Relaxed structures: ScAlN2

In ScAlN2, one Al atom in 8 (site 1 of 2) was replaced by Ge, In or Sn. All runs used one cell of 32 atoms, in which the atoms and the lattice relaxed.

Ge substituting for Al (site 1 of 2) in ScAlN2 (P3m1), 1 in 8, spin-polarized, relaxed in r2SCAN (VASP):
{"group": "P3m1", "cell": {"a": 6.59, "c": 10.6}, "sites": [["Al", "1b", "1/3", "2/3", 0.0125], ["Al", "3d", 0.0039, 0.5019, 0.2419], ["Al", "3d", 0.3341, 0.1671, 0.01], ["Ge", "1a", 0, 0, 0.2409], ["N", "1a", 0, 0, 0.4154], ["N", "1a", 0, 0, 0.964], ["N", "1b", "1/3", "2/3", 0.1929], ["N", "1b", "1/3", "2/3", 0.6872], ["N", "3d", 0.0002, 0.5001, 0.9658], ["N", "3d", 0.333, 0.1665, 0.1915], ["N", "3d", 0.334, 0.167, 0.6871], ["N", "3d", 0.5002, 0.0005, 0.4179], ["Sc", "1a", 0, 0, 0.7571], ["Sc", "1b", "1/3", "2/3", 0.4877], ["Sc", "3d", 0.3349, 0.1675, 0.4885], ["Sc", "3d", 0.5002, 0.0005, 0.7581]]}

Ge substituting for Al (site 1 of 2) in ScAlN2 (P3m1), 1 in 8, spin-polarized, relaxed in PBEsol (VASP):
{"group": "P3m1", "cell": {"a": 6.584, "c": 10.517}, "sites": [["Al", "1b", "1/3", "2/3", 0.0108], ["Al", "3d", 0.0035, 0.5018, 0.2417], ["Al", "3d", 0.3339, 0.1669, 0.0083], ["Ge", "1a", 0, 0, 0.2415], ["N", "1a", 0, 0, 0.4177], ["N", "1a", 0, 0, 0.9628], ["N", "1b", "1/3", "2/3", 0.1932], ["N", "1b", "1/3", "2/3", 0.6875], ["N", "3d", 0.0001, 0.5001, 0.9645], ["N", "3d", 0.3322, 0.1661, 0.1918], ["N", "3d", 0.3341, 0.167, 0.6883], ["N", "3d", 0.5004, 0.0008, 0.4198], ["Sc", "1a", 0, 0, 0.7566], ["Sc", "1b", "1/3", "2/3", 0.4877], ["Sc", "3d", 0.0003, 0.5001, 0.7573], ["Sc", "3d", 0.3352, 0.1676, 0.4891]]}

In substituting for Al (site 1 of 2) in ScAlN2 (P3m1), 1 in 8, relaxed in r2SCAN (VASP):
{"group": "P3m1", "cell": {"a": 6.672, "c": 10.535}, "sites": [["Al", "1b", "1/3", "2/3", 0.0124], ["Al", "3d", 0.3383, 0.1692, 0.0087], ["Al", "3d", 0.5021, 0.0042, 0.2402], ["In", "1a", 0, 0, 0.2386], ["N", "1a", 0, 0, 0.4433], ["N", "1a", 0, 0, 0.9639], ["N", "1b", "1/3", "2/3", 0.1935], ["N", "1b", "1/3", "2/3", 0.6844], ["N", "3d", 0.0025, 0.5013, 0.9602], ["N", "3d", 0.3355, 0.1678, 0.6923], ["N", "3d", 0.3597, 0.1799, 0.1874], ["N", "3d", 0.5009, 0.0018, 0.4195], ["Sc", "1a", 0, 0, 0.7564], ["Sc", "1b", "1/3", "2/3", 0.4808], ["Sc", "3d", 0.0027, 0.5014, 0.7569], ["Sc", "3d", 0.3382, 0.1691, 0.4905]]}

In substituting for Al (site 1 of 2) in ScAlN2 (P3m1), 1 in 8, relaxed in PBEsol (VASP):
{"group": "P3m1", "cell": {"a": 6.667, "c": 10.442}, "sites": [["Al", "1b", "1/3", "2/3", 0.0109], ["Al", "3d", 0.3375, 0.1687, 0.0068], ["Al", "3d", 0.5016, 0.0033, 0.2403], ["In", "1a", 0, 0, 0.2399], ["N", "1a", 0, 0, 0.4462], ["N", "1a", 0, 0, 0.9617], ["N", "1b", "1/3", "2/3", 0.1943], ["N", "1b", "1/3", "2/3", 0.6852], ["N", "3d", 0.0027, 0.5014, 0.9593], ["N", "3d", 0.3359, 0.168, 0.6927], ["N", "3d", 0.3587, 0.1793, 0.1879], ["N", "3d", 0.5007, 0.0014, 0.4217], ["Sc", "1a", 0, 0, 0.7542], ["Sc", "1b", "1/3", "2/3", 0.4817], ["Sc", "3d", 0.0027, 0.5013, 0.7559], ["Sc", "3d", 0.3385, 0.1693, 0.4908]]}

Sn substituting for Al (site 1 of 2) in ScAlN2 (P3m1), 1 in 8, spin-polarized, relaxed in r2SCAN (VASP):
{"group": "P3m1", "cell": {"a": 6.645, "c": 10.626}, "sites": [["Al", "1b", "1/3", "2/3", 0.0117], ["Al", "3d", 0.3397, 0.1698, 0.007], ["Al", "3d", 0.5002, 0.0005, 0.2419], ["N", "1a", 0, 0, 0.4325], ["N", "1a", 0, 0, 0.9687], ["N", "1b", "1/3", "2/3", 0.1928], ["N", "1b", "1/3", "2/3", 0.6833], ["N", "3d", 0.0018, 0.5009, 0.9623], ["N", "3d", 0.3345, 0.1673, 0.6913], ["N", "3d", 0.3555, 0.1777, 0.1872], ["N", "3d", 0.5011, 0.0022, 0.4181], ["Sc", "1a", 0, 0, 0.7584], ["Sc", "1b", "1/3", "2/3", 0.4839], ["Sc", "3d", 0.003, 0.5015, 0.7569], ["Sc", "3d", 0.3383, 0.1692, 0.4926], ["Sn", "1a", 0, 0, 0.2369]]}

Sn substituting for Al (site 1 of 2) in ScAlN2 (P3m1), 1 in 8, spin-polarized, relaxed in PBEsol (VASP):
{"group": "P3m1", "cell": {"a": 6.639, "c": 10.543}, "sites": [["Al", "1b", "1/3", "2/3", 0.0102], ["Al", "3d", 0.3393, 0.1697, 0.0051], ["Al", "3d", 0.5, 0.0001, 0.242], ["N", "1a", 0, 0, 0.4348], ["N", "1a", 0, 0, 0.9667], ["N", "1b", "1/3", "2/3", 0.1933], ["N", "1b", "1/3", "2/3", 0.6843], ["N", "3d", 0.0023, 0.5011, 0.9609], ["N", "3d", 0.3345, 0.1673, 0.6922], ["N", "3d", 0.3554, 0.1777, 0.1873], ["N", "3d", 0.5011, 0.0022, 0.4203], ["Sc", "1a", 0, 0, 0.7574], ["Sc", "1b", "1/3", "2/3", 0.4846], ["Sc", "3d", 0.003, 0.5015, 0.7561], ["Sc", "3d", 0.3382, 0.1691, 0.4932], ["Sn", "1a", 0, 0, 0.2374]]}
